Relaxed structures: BaBS3

One point defect at a time was put into BaBS3: B vacancy (site 2 of 2); S vacancy (site 1 of 6). The perfect cell has 30 atoms. Its lattice was held, and the atoms relaxed.

BaBS3 (P1), relaxed in HSE06:
30
Lattice="-4.7882 -6.7046 -0.0076 1.7072 -3.6245 8.6876 -8.5612 6.7483 -0.0026" pbc="T T T"
S -7.18 -2.564 0.638
S -2.731 -2.579 0.641
S -6.842 4.155 0.642
S -6.972 -5.501 2.005
B -7.473 -3.802 1.96
B -3.023 -3.816 1.963
S -11.084 1.233 2.005
S -6.634 1.218 2.009
B -7.135 2.918 1.964
S -9.152 -1.316 2.942
S -4.702 -1.331 2.946
S -0.252 -1.346 2.949
S -8.383 -3.185 3.403
S -3.933 -3.199 3.406
S -8.044 3.535 3.407
Ba -2.86 -7.124 4.871
Ba -6.971 -0.39 4.872
Ba -2.521 -0.404 4.876
S -4.995 -5.338 6.531
S -9.107 1.395 6.532
S -4.657 1.381 6.536
S -0.42 -1.761 7.008
S -9.32 -1.732 7.002
S -4.87 -1.746 7.005
B -5.19 -6.777 7.61
B -4.851 -0.057 7.614
B -9.301 -0.043 7.611
Ba -7.217 -3.611 8.676
Ba -2.767 -3.626 8.679
Ba 1.682 -3.64 8.682

A neutral B vacancy (site 2 of 2) in BaBS3 (P1), 30-atom cell, spin-polarized, relaxed in HSE06:
29
Lattice="-4.7882 -6.7046 -0.0076 1.7072 -3.6245 8.6876 -8.5612 6.7483 -0.0026" pbc="T T T"
Ba -4.421 0.079 0.023
Ba -4.788 -6.664 0.065
S -8.046 -3.306 0.335
S -2.618 -2.499 0.609
S -7.072 4.094 0.62
B -2.91 -3.776 1.888
S -10.945 1.275 1.878
B -7.663 -4.032 1.962
S -6.661 1.179 1.981
B -7.192 2.874 1.974
S -6.861 -5.591 2.169
S -9.151 -1.379 2.801
S -4.653 -1.366 2.924
S -0.153 -1.357 3.125
S -3.845 -3.227 3.338
S -8.325 -3.181 3.417
S -7.928 3.509 3.503
Ba -2.708 -6.785 4.792
Ba -6.951 -0.416 4.793
Ba -2.489 -0.382 5.002
S -4.915 -5.238 6.55
S -8.949 1.523 6.519
S -4.673 1.377 6.57
S -9.302 -1.608 6.918
S -4.862 -1.758 6.968
S -5.388 -8.077 7.577
B -4.916 -0.08 7.616
B -9.204 0.065 7.566
Ba -7.117 -3.711 8.517

A neutral B vacancy (site 2 of 2) in BaBS3 (P1), 30-atom cell, spin-polarized, relaxed in PBEsol:
29
Lattice="-4.6199 -6.5165 -0.0172 1.7149 -3.5588 8.5667 -8.4344 6.6834 -0.0112" pbc="T T T"
Ba -4.619 -6.495 0.031
S -7.71 -3.188 0.183
S -2.541 -2.417 0.62
S -6.856 4.142 0.647
B -7.426 -3.9 1.84
B -2.776 -3.68 1.932
S -10.66 1.317 1.946
S -6.439 1.211 1.993
B -6.992 2.896 1.981
S -6.642 -5.456 2.138
S -8.973 -1.242 2.72
S -4.55 -1.267 2.874
S -0.241 -1.326 3.029
S -8.086 -3.028 3.292
S -3.665 -3.06 3.4
S -7.781 3.541 3.492
Ba -2.715 -6.687 4.846
Ba -6.811 -0.337 4.763
Ba -2.411 -0.272 5.026
S -4.805 -4.919 6.356
S -4.632 1.499 6.433
S -8.794 1.59 6.384
S -9.081 -1.552 6.828
S -4.751 -1.643 6.866
S -0.536 -1.565 7.393
B -4.799 0.039 7.502
B -9.003 0.135 7.455
Ba -6.919 -3.586 8.326
Ba -2.687 -3.538 8.454

A neutral B vacancy (site 2 of 2) in BaBS3 (P1), 30-atom cell, spin-polarized, relaxed in r2SCAN:
29
Lattice="-4.7007 -6.6295 -0.0268 1.7473 -3.61 8.6951 -8.582 6.7992 -0.0055" pbc="T T T"
Ba -4.691 -6.587 0.036
Ba -4.409 0.103 -0.006
S -7.968 -3.215 0.311
S -2.584 -2.454 0.603
S -7.076 4.15 0.604
B -7.577 -3.943 1.945
B -2.84 -3.727 1.903
S -10.856 1.388 1.899
S -6.606 1.251 1.986
B -7.164 2.935 1.974
S -6.741 -5.485 2.15
S -9.115 -1.307 2.792
S -4.65 -1.338 2.906
S -0.165 -1.361 3.112
S -3.787 -3.176 3.352
S -8.269 -3.112 3.401
S -7.91 3.573 3.506
Ba -2.647 -6.75 4.808
Ba -6.915 -0.342 4.794
Ba -2.474 -0.345 4.999
S -4.829 -5.124 6.514
S -4.654 1.452 6.548
S -8.902 1.633 6.504
S -9.232 -1.51 6.93
S -4.815 -1.692 6.966
S -5.238 -7.959 7.553
B -4.882 -0.007 7.603
B -9.145 0.175 7.563
Ba -7.046 -3.626 8.51

A neutral S vacancy (site 1 of 6) in BaBS3 (P1), 30-atom cell, relaxed in HSE06:
29
Lattice="-4.7882 -6.7046 -0.0076 1.7072 -3.6245 8.6876 -8.5612 6.7483 -0.0026" pbc="T T T"
Ba -4.748 -6.677 0.042
Ba -4.426 0.271 0.02
S -7.328 -2.594 0.583
S -6.827 4.134 0.584
B -2.911 -3.858 1.358
S -10.907 1.278 1.937
B -7.127 2.93 1.938
B -7.482 -3.77 1.975
S -6.689 1.216 1.995
S -6.905 -5.439 2.057
S -4.684 -1.323 2.661
S -3.717 -3.155 2.834
S -9.192 -1.293 2.967
S -0.114 -1.276 2.971
S -8.358 -3.133 3.44
S -7.96 3.581 3.407
Ba -2.538 -0.497 4.751
Ba -6.904 -0.449 4.779
Ba -2.811 -6.993 4.992
S -4.697 1.317 6.441
S -5.129 -5.365 6.475
S -4.92 -1.788 6.944
S -0.399 -1.786 6.959
S -9.458 -1.728 7.178
B -4.886 -0.092 7.548
B -5.269 -6.802 7.561
S -0.705 -5.458 7.596
B -0.969 -7.079 8.365
Ba -7.25 -3.636 8.597

A neutral S vacancy (site 1 of 6) in BaBS3 (P1), 30-atom cell, relaxed in PBEsol:
29
Lattice="-4.6199 -6.5165 -0.0172 1.7149 -3.5588 8.5667 -8.4344 6.6834 -0.0112" pbc="T T T"
Ba -4.574 -6.467 0.009
Ba -4.388 0.211 -0.002
S -7.016 -2.432 0.588
S -6.69 4.158 0.598
B -2.798 -3.735 1.297
S -10.626 1.353 1.898
S -6.711 -5.321 2.023
B -7.256 -3.637 1.954
S -6.526 1.234 2.02
B -6.972 2.944 1.954
S -4.648 -1.251 2.674
S -3.64 -3.083 2.782
S -8.996 -1.16 2.871
S -0.158 -1.211 2.901
S -8.196 -3.015 3.384
S -7.827 3.609 3.411
Ba -2.504 -0.481 4.729
Ba -6.82 -0.353 4.807
Ba -2.688 -6.817 4.898
S -4.926 -5.139 6.344
S -4.578 1.393 6.327
S -0.372 -1.762 6.844
S -4.792 -1.72 6.858
S -9.171 -1.644 6.999
B -5.045 -6.583 7.435
S -0.596 -5.31 7.369
B -4.754 -0.015 7.448
B -9.278 -0.235 8.173
Ba -7.043 -3.543 8.441

A neutral S vacancy (site 1 of 6) in BaBS3 (P1), 30-atom cell, relaxed in r2SCAN:
29
Lattice="-4.7007 -6.6295 -0.0268 1.7473 -3.61 8.6951 -8.582 6.7992 -0.0055" pbc="T T T"
Ba -4.659 -6.58 0.025
Ba -4.443 0.27 0.005
S -7.253 -2.515 0.562
S -6.849 4.198 0.579
B -2.846 -3.807 1.331
S -10.814 1.399 1.926
S -6.816 -5.357 2.047
B -7.41 -3.695 1.961
S -6.645 1.289 2.019
B -7.114 2.994 1.95
S -4.682 -1.298 2.673
S -3.679 -3.127 2.812
S -9.146 -1.219 2.943
S -0.128 -1.272 2.967
S -8.308 -3.065 3.421
S -7.952 3.648 3.424
Ba -2.528 -0.474 4.77
Ba -6.895 -0.362 4.819
Ba -2.717 -6.916 4.968
S -4.651 1.398 6.436
S -5.005 -5.25 6.459
S -0.36 -1.762 6.961
S -4.87 -1.717 6.956
S -9.342 -1.62 7.143
B -5.148 -6.698 7.54
B -4.843 -0.013 7.549
S -0.627 -5.394 7.572
B -0.868 -7.023 8.344
Ba -7.172 -3.566 8.578
